Relaxed structures: NiAg2Cu5

The amount of Li in NiAg2Cu5 was varied, by putting it in place of one Cu atom (site 2 of 5) in cells of 32 and 8 atoms. In each cell the atoms and the lattice relaxed.

Li substituting for Cu (site 2 of 5) in NiAg2Cu5 (R3m), 5% Li, spin-polarized, relaxed in r2SCAN (doubtful: the k-mesh, or the interpolation on it, may be too coarse):
{"group": "R3m", "cell": {"a": 5.321, "c": 50.707}, "sites": [["Ag", "3a", 0, 0, 0.252], ["Ag", "3a", 0, 0, 0.4975], ["Ag", "9b", 0.0001, 0.5001, 0.4976], ["Ag", "9b", 0.0002, 0.5001, 0.2535], ["Cu", "3a", 0, 0, 0.1195], ["Cu", "3a", 0, 0, 0.3742], ["Cu", "3a", 0, 0, 0.7477], ["Cu", "3a", 0, 0, 0.8756], ["Cu", "9b", 0.0011, 0.5005, 0.1196], ["Cu", "9b", 0.0033, 0.5016, 0.375], ["Cu", "9b", 0.1668, 0.3336, 0.3354], ["Cu", "9b", 0.167, 0.334, 0.0804], ["Cu", "9b", 0.1678, 0.3356, 0.2087], ["Li", "3a", 0, 0, 0.0013], ["Ni", "3a", 0, 0, 0.631], ["Ni", "9b", 0.1715, 0.3431, 0.9635]]}

Li substituting for Cu (site 2 of 5) in NiAg2Cu5 (R3m), 5% Li, spin-polarized, relaxed in PBEsol (doubtful: the k-mesh, or the interpolation on it, may be too coarse):
{"group": "R3m", "cell": {"a": 5.289, "c": 50.367}, "sites": [["Ag", "3a", 0, 0, 0.7523], ["Ag", "3a", 0, 0, 0.9977], ["Ag", "9b", 0.0001, 0.5, 0.9977], ["Ag", "9b", 0.0002, 0.5001, 0.7533], ["Cu", "3a", 0, 0, 0.2479], ["Cu", "3a", 0, 0, 0.3756], ["Cu", "3a", 0, 0, 0.6198], ["Cu", "3a", 0, 0, 0.8742], ["Cu", "9b", 0.0011, 0.5005, 0.6199], ["Cu", "9b", 0.0031, 0.5016, 0.8749], ["Cu", "9b", 0.1668, 0.3336, 0.8352], ["Cu", "9b", 0.167, 0.3339, 0.5806], ["Cu", "9b", 0.1674, 0.3347, 0.7087], ["Li", "3a", 0, 0, 0.5013], ["Ni", "3a", 0, 0, 0.1306], ["Ni", "9b", 0.17, 0.3401, 0.4632]]}

Li substituting for Cu (site 2 of 5) in NiAg2Cu5 (R3m), 20% Li, spin-polarized, relaxed in r2SCAN:
8
Lattice="-2.6624 0 0 1.3312 -2.3057 0 1.3312 0.7686 17.1714" pbc="T T T"
Cu -1.331 -0.769 2.147
Ag 0 -1.537 4.392
Ni 0 0 6.621
Li 1.331 -0.769 8.639
Cu 0 -1.537 10.819
Cu 0 0 12.812
Cu 1.331 -0.769 14.787
Ag 0 -1.537 17.056

Li substituting for Cu (site 2 of 5) in NiAg2Cu5 (R3m), 20% Li, spin-polarized, relaxed in PBEsol:
8
Lattice="-2.646 0 0 1.323 -2.2915 0 1.323 0.7638 17.0584" pbc="T T T"
Cu -1.323 -0.764 2.134
Ag 0 -1.528 4.357
Ni 0 0 6.561
Li 1.323 -0.764 8.573
Cu 0 -1.528 10.741
Cu 0 0 12.734
Cu 1.323 -0.764 14.708
Ag 0 -1.528 16.954
